Relaxed structures: Ba3SrTa2O9

Biaxial strain was applied to Ba3SrTa2O9 in the (10-10) plane. Positive strain is tensile. The atoms and the rest of the lattice relaxed, so that the only stress is the imposed one.

Ba3SrTa2O9 (P-3m1), -1.2% biaxial strain in the (10-10) plane, relaxed in HSE06 (our DFT code):
{"group": "C2/m", "cell": {"a": 10.387, "b": 5.872, "c": 7.534, "beta": 90.26}, "sites": [["Ba", "2a", 0, 0, 0], ["Ba", "4i", 0.1683, 0.5, 0.6901], ["O", "2b", 0, 0.5, 0], ["O", "4e", 0.25, 0.25, 0], ["O", "4i", 0.1786, 0, 0.6992], ["O", "8j", 0.0909, 0.2642, 0.2995], ["Sr", "2c", 0, 0, 0.5], ["Ta", "4i", 0.1669, 0.5, 0.1649]]}

Ba3SrTa2O9 (P-3m1), -1.2% biaxial strain in the (10-10) plane, relaxed in PBEsol (our DFT code):
{"group": "C2/m", "cell": {"a": 10.332, "b": 5.838, "c": 7.529, "beta": 90.34}, "sites": [["Ba", "2a", 0, 0, 0], ["Ba", "4i", 0.1685, 0.5, 0.6919], ["O", "2b", 0, 0.5, 0], ["O", "4e", 0.25, 0.25, 0], ["O", "4i", 0.1766, 0, 0.7001], ["O", "8j", 0.0908, 0.2616, 0.2994], ["Sr", "2c", 0, 0, 0.5], ["Ta", "4i", 0.167, 0.5, 0.1647]]}

Ba3SrTa2O9 (P-3m1), -1.2% biaxial strain in the (10-10) plane, relaxed in r2SCAN (our DFT code):
{"group": "C2/m", "cell": {"a": 10.424, "b": 5.89, "c": 7.481, "beta": 90.31}, "sites": [["Ba", "2a", 0, 0, 0], ["Ba", "4i", 0.1682, 0.5, 0.6813], ["O", "2b", 0, 0.5, 0], ["O", "4e", 0.25, 0.25, 0], ["O", "4i", 0.1791, 0, 0.6971], ["O", "8j", 0.0916, 0.2653, 0.302], ["Sr", "2c", 0, 0, 0.5], ["Ta", "4i", 0.167, 0.5, 0.1639]]}

Ba3SrTa2O9 (P-3m1), -1.2% biaxial strain in the (10-10) plane, relaxed in TM (VASP):
{"group": "C2/m", "cell": {"a": 10.428, "b": 5.89, "c": 7.503, "beta": 90.35}, "sites": [["Ba", "2a", 0, 0, 0], ["Ba", "4i", 0.1681, 0.5, 0.683], ["O", "2b", 0, 0.5, 0], ["O", "4e", 0.25, 0.25, 0], ["O", "4i", 0.178, 0, 0.6974], ["O", "8j", 0.0914, 0.2638, 0.302], ["Sr", "2c", 0, 0, 0.5], ["Ta", "4i", 0.1671, 0.5, 0.1642]]}

Ba3SrTa2O9 (P-3m1), -1.2% biaxial strain in the (10-10) plane, relaxed in HISS (our DFT code):
{"group": "C2/m", "cell": {"a": 10.367, "b": 5.858, "c": 7.456, "beta": 90.29}, "sites": [["Ba", "2a", 0, 0, 0], ["Ba", "4i", 0.1683, 0.5, 0.6813], ["O", "2b", 0, 0.5, 0], ["O", "4e", 0.25, 0.25, 0], ["O", "4i", 0.1794, 0, 0.6977], ["O", "8j", 0.0916, 0.2655, 0.3011], ["Sr", "2c", 0, 0, 0.5], ["Ta", "4i", 0.167, 0.5, 0.1636]]}

Ba3SrTa2O9 (P-3m1), +1.2% biaxial strain in the (10-10) plane, relaxed in HSE06 (our DFT code):
{"group": "C2/m", "cell": {"a": 10.216, "b": 6.015, "c": 7.717, "beta": 90.09}, "sites": [["Ba", "2a", 0, 0, 0], ["Ba", "4i", 0.1661, 0.5, 0.2934], ["O", "2b", 0, 0.5, 0], ["O", "4e", 0.25, 0.25, 0], ["O", "4i", 0.1756, 0, 0.2935], ["O", "8j", 0.0878, 0.2679, 0.704], ["Sr", "2c", 0, 0, 0.5], ["Ta", "4i", 0.1666, 0.5, 0.8337]]}

Ba3SrTa2O9 (P-3m1), +1.2% biaxial strain in the (10-10) plane, relaxed in PBEsol (our DFT code):
{"group": "C2/m", "cell": {"a": 10.152, "b": 5.98, "c": 7.712, "beta": 90.12}, "sites": [["Ba", "2a", 0, 0, 0], ["Ba", "4i", 0.1663, 0.5, 0.2914], ["O", "2b", 0, 0.5, 0], ["O", "4e", 0.25, 0.25, 0], ["O", "4i", 0.1737, 0, 0.2928], ["O", "8j", 0.0871, 0.2654, 0.7043], ["Sr", "2c", 0, 0, 0.5], ["Ta", "4i", 0.1666, 0.5, 0.8339]]}

Ba3SrTa2O9 (P-3m1), +1.2% biaxial strain in the (10-10) plane, relaxed in r2SCAN (our DFT code):
{"group": "C2/m", "cell": {"a": 10.242, "b": 6.033, "c": 7.663, "beta": 90.14}, "sites": [["Ba", "2a", 0, 0, 0], ["Ba", "4i", 0.1661, 0.5, 0.3029], ["O", "2b", 0, 0.5, 0], ["O", "4e", 0.25, 0.25, 0], ["O", "4i", 0.1764, 0, 0.296], ["O", "8j", 0.0878, 0.2689, 0.7017], ["Sr", "2c", 0, 0, 0.5], ["Ta", "4i", 0.1665, 0.5, 0.8346]]}

Ba3SrTa2O9 (P-3m1), +1.2% biaxial strain in the (10-10) plane, relaxed in TM (VASP):
{"group": "C2/m", "cell": {"a": 10.239, "b": 6.033, "c": 7.685, "beta": 90.17}, "sites": [["Ba", "2a", 0, 0, 0], ["Ba", "4i", 0.1662, 0.5, 0.3014], ["O", "2b", 0, 0.5, 0], ["O", "4e", 0.25, 0.25, 0], ["O", "4i", 0.1755, 0, 0.2959], ["O", "8j", 0.0873, 0.2674, 0.7018], ["Sr", "2c", 0, 0, 0.5], ["Ta", "4i", 0.1665, 0.5, 0.8343]]}

Ba3SrTa2O9 (P-3m1), +1.2% biaxial strain in the (10-10) plane, relaxed in HISS (our DFT code):
{"group": "C2/m", "cell": {"a": 10.189, "b": 6.001, "c": 7.637, "beta": 90.13}, "sites": [["Ba", "2a", 0, 0, 0], ["Ba", "4i", 0.1661, 0.5, 0.3022], ["O", "2b", 0, 0.5, 0], ["O", "4e", 0.25, 0.25, 0], ["O", "4i", 0.1766, 0, 0.295], ["O", "8j", 0.088, 0.2691, 0.7027], ["Sr", "2c", 0, 0, 0.5], ["Ta", "4i", 0.1665, 0.5, 0.835]]}

Ba3SrTa2O9 (P-3m1), +2.4% biaxial strain in the (10-10) plane, relaxed in HSE06 (our DFT code):
{"group": "C2/m", "cell": {"a": 10.145, "b": 6.086, "c": 7.808, "beta": 90.07}, "sites": [["Ba", "2a", 0, 0, 0], ["Ba", "4i", 0.1663, 0.5, 0.2862], ["O", "2b", 0, 0.5, 0], ["O", "4e", 0.25, 0.25, 0], ["O", "4i", 0.1737, 0, 0.2897], ["O", "8j", 0.0875, 0.2696, 0.7053], ["Sr", "2c", 0, 0, 0.5], ["Ta", "4i", 0.1665, 0.5, 0.8331]]}

Ba3SrTa2O9 (P-3m1), +2.4% biaxial strain in the (10-10) plane, relaxed in PBEsol (our DFT code):
{"group": "C2/m", "cell": {"a": 10.077, "b": 6.051, "c": 7.804, "beta": 90.12}, "sites": [["Ba", "2a", 0, 0, 0], ["Ba", "4i", 0.1666, 0.5, 0.284], ["O", "2b", 0, 0.5, 0], ["O", "4e", 0.25, 0.25, 0], ["O", "4i", 0.1715, 0, 0.2886], ["O", "8j", 0.0869, 0.2671, 0.7055], ["Sr", "2c", 0, 0, 0.5], ["Ta", "4i", 0.1666, 0.5, 0.8333]]}

Ba3SrTa2O9 (P-3m1), +2.4% biaxial strain in the (10-10) plane, relaxed in r2SCAN (our DFT code):
{"group": "C2/m", "cell": {"a": 10.168, "b": 6.105, "c": 7.753, "beta": 90.16}, "sites": [["Ba", "2a", 0, 0, 0], ["Ba", "4i", 0.1661, 0.5, 0.2948], ["O", "2b", 0, 0.5, 0], ["O", "4e", 0.25, 0.25, 0], ["O", "4i", 0.1744, 0, 0.2919], ["O", "8j", 0.0873, 0.2704, 0.7031], ["Sr", "2c", 0, 0, 0.5], ["Ta", "4i", 0.1664, 0.5, 0.8339]]}

Ba3SrTa2O9 (P-3m1), +2.4% biaxial strain in the (10-10) plane, relaxed in TM (VASP):
{"group": "C2/m", "cell": {"a": 10.161, "b": 6.105, "c": 7.777, "beta": 90.22}, "sites": [["Ba", "2a", 0, 0, 0], ["Ba", "4i", 0.1663, 0.5, 0.2935], ["O", "2b", 0, 0.5, 0], ["O", "4e", 0.25, 0.25, 0], ["O", "4i", 0.1734, 0, 0.2917], ["O", "8j", 0.0867, 0.2689, 0.7031], ["Sr", "2c", 0, 0, 0.5], ["Ta", "4i", 0.1664, 0.5, 0.8336]]}

Ba3SrTa2O9 (P-3m1), +2.4% biaxial strain in the (10-10) plane, relaxed in HISS (our DFT code):
{"group": "C2/m", "cell": {"a": 10.116, "b": 6.072, "c": 7.728, "beta": 90.13}, "sites": [["Ba", "2a", 0, 0, 0], ["Ba", "4i", 0.1661, 0.5, 0.2944], ["O", "2b", 0, 0.5, 0], ["O", "4e", 0.25, 0.25, 0], ["O", "4i", 0.1746, 0, 0.291], ["O", "8j", 0.0875, 0.2707, 0.7041], ["Sr", "2c", 0, 0, 0.5], ["Ta", "4i", 0.1665, 0.5, 0.8343]]}

Ba3SrTa2O9 (P-3m1), +2.4% biaxial strain in the (10-10) plane, other dimensions held, relaxed in HSE06 (our DFT code):
{"group": "C2/m", "cell": {"a": 10.294, "b": 6.086, "c": 7.808, "beta": 90.0}, "sites": [["Ba", "2a", 0, 0, 0], ["Ba", "4i", 0.1661, 0.5, 0.716], ["O", "2b", 0, 0.5, 0], ["O", "4e", 0.25, 0.25, 0], ["O", "4i", 0.1757, 0, 0.709], ["O", "8j", 0.0881, 0.269, 0.2939], ["Sr", "2c", 0, 0, 0.5], ["Ta", "4i", 0.1665, 0.5, 0.1677]]}

Ba3SrTa2O9 (P-3m1), +2.4% biaxial strain in the (10-10) plane, other dimensions held, relaxed in PBEsol (our DFT code):
{"group": "C2/m", "cell": {"a": 10.234, "b": 6.051, "c": 7.804, "beta": 90.0}, "sites": [["Ba", "2a", 0, 0, 0], ["Ba", "4i", 0.1663, 0.5, 0.7183], ["O", "2b", 0, 0.5, 0], ["O", "4e", 0.25, 0.25, 0], ["O", "4i", 0.1737, 0, 0.7098], ["O", "8j", 0.0875, 0.2664, 0.2936], ["Sr", "2c", 0, 0, 0.5], ["Ta", "4i", 0.1666, 0.5, 0.1674]]}

Ba3SrTa2O9 (P-3m1), +2.4% biaxial strain in the (10-10) plane, other dimensions held, relaxed in r2SCAN (our DFT code):
{"group": "C2/m", "cell": {"a": 10.326, "b": 6.105, "c": 7.753, "beta": 90.0}, "sites": [["Ba", "2a", 0, 0, 0], ["Ba", "4i", 0.166, 0.5, 0.7075], ["O", "2b", 0, 0.5, 0], ["O", "4e", 0.25, 0.25, 0], ["O", "4i", 0.1761, 0, 0.7069], ["O", "8j", 0.0883, 0.2697, 0.2961], ["Sr", "2c", 0, 0, 0.5], ["Ta", "4i", 0.1665, 0.5, 0.1669]]}

Ba3SrTa2O9 (P-3m1), +2.4% biaxial strain in the (10-10) plane, other dimensions held, relaxed in TM (VASP):
{"group": "C2/m", "cell": {"a": 10.326, "b": 6.105, "c": 7.777, "beta": 90.0}, "sites": [["Ba", "2a", 0, 0, 0], ["Ba", "4i", 0.1662, 0.5, 0.7088], ["O", "2b", 0, 0.5, 0], ["O", "4e", 0.25, 0.25, 0], ["O", "4i", 0.175, 0, 0.7071], ["O", "8j", 0.0879, 0.2682, 0.2962], ["Sr", "2c", 0, 0, 0.5], ["Ta", "4i", 0.1665, 0.5, 0.1672]]}

Ba3SrTa2O9 (P-3m1), +2.4% biaxial strain in the (10-10) plane, other dimensions held, relaxed in HISS (our DFT code):
{"group": "C2/m", "cell": {"a": 10.27, "b": 6.072, "c": 7.728, "beta": 90.0}, "sites": [["Ba", "2a", 0, 0, 0], ["Ba", "4i", 0.166, 0.5, 0.7079], ["O", "2b", 0, 0.5, 0], ["O", "4e", 0.25, 0.25, 0], ["O", "4i", 0.1764, 0, 0.7078], ["O", "8j", 0.0884, 0.2701, 0.2951], ["Sr", "2c", 0, 0, 0.5], ["Ta", "4i", 0.1665, 0.5, 0.1664]]}
